Relaxed structures: Al2InGaO6

One point defect at a time was put into Al2InGaO6: O vacancy (next to 3 Al); O vacancy (next to 1 Al and 3 Ga); O interstitial. The perfect cell has 30 atoms. Its lattice was held, and the atoms relaxed.

A neutral O vacancy (next to 3 Al) in Al2InGaO6 (P-3m1), 30-atom cell, relaxed in PBE (Quantum ESPRESSO):
{"group": "P31m", "cell": {"a": 5.527, "c": 11.955}, "sites": [["Al", "3c", 0, 0.3346, 0.7429], ["Al", "3c", 0, 0.6738, 0.2572], ["Ga", "1a", 0, 0, 0.5002], ["Ga", "2b", "1/3", "2/3", 0.4994], ["In", "1a", 0, 0, 0.9947], ["In", "2b", "1/3", "2/3", 0.0034], ["O", "1a", 0, 0, 0.7439], ["O", "2b", "1/3", "2/3", 0.2567], ["O", "2b", "1/3", "2/3", 0.7424], ["O", "3c", 0, 0.3347, 0.5811], ["O", "3c", 0, 0.3377, 0.9042], ["O", "3c", 0, 0.6734, 0.4178], ["O", "3c", 0, 0.6758, 0.0968]]}

A neutral O vacancy (next to 1 Al and 3 Ga) in Al2InGaO6 (P-3m1), 30-atom cell, relaxed in PBE (Quantum ESPRESSO):
29
Lattice="4.7868 2.7637 0 0 -5.5274 0 0 0 -11.9554" pbc="T T T"
In 4.719 -2.788 -11.906
O 1.561 -4.612 -10.866
O 3.115 -1.831 -10.758
O 4.746 0.871 -10.758
Al 1.53 -4.63 -9.062
O 4.742 -2.775 -8.905
O 1.547 -2.849 -8.816
Al 3.113 -1.849 -8.828
O 3.081 0.023 -8.816
Al 4.729 0.879 -8.828
O 0.004 -1.857 -6.944
O 3.169 -1.81 -6.944
Ga 0.381 -5.293 -6.387
Ga 1.635 -2.632 -5.827
Ga 3.313 -0.01 -5.827
O 2.96 -3.804 -4.994
O 0.045 -3.543 -4.928
O 1.728 -0.931 -4.928
Al 3.156 -3.691 -3.106
O 4.747 -2.772 -3.104
Al 1.574 -0.908 -3.05
Al 4.775 -0.925 -3.05
O 1.58 -2.75 -2.977
O 3.183 0.001 -2.977
O 3.173 -3.681 -1.12
O 4.758 -0.967 -1.119
O 1.529 -0.902 -1.119
In 1.556 -2.756 -0.042
In 3.166 -0.017 -0.042

A neutral O interstitial in Al2InGaO6 (P-3m1), 30-atom cell, relaxed in PBE (Quantum ESPRESSO):
31
Lattice="4.7868 2.7637 0 0 -5.5274 0 0 0 -11.9554" pbc="T T T"
In 1.62 -2.747 -11.9
In 0.06 0.019 -11.917
In 3.232 -0.011 -11.9
O 3.207 -1.853 -10.777
O 0.013 -1.848 -10.777
O 1.626 0.923 -10.776
O 1.559 -2.787 -8.857
Al 3.162 -1.886 -8.888
O 3.166 -0.044 -8.857
Al 1.549 0.878 -8.903
Al 4.748 0.894 -8.888
O 4.734 2.717 -8.93
O 1.443 0.817 -7.067
O 3.165 -1.938 -6.954
O 4.705 0.922 -6.954
Ga 1.429 -2.726 -6.041
Ga 3.155 -0.187 -6.041
Ga 0.072 0.025 -6.038
O 2.606 1.488 -5.215
O 1.63 -0.998 -5.001
O 4.752 -0.877 -5.001
O 3.73 2.138 -4.605
Al 0.099 -3.628 -3.047
O 1.702 -2.737 -3.006
Al 1.709 -0.888 -3.047
O 3.282 0.055 -3.006
O 0.186 0.091 -2.881
Al 3.326 1.904 -2.837
O 0.049 -3.639 -1.082
O 1.674 -0.925 -1.082
O 3.251 1.861 -1.031
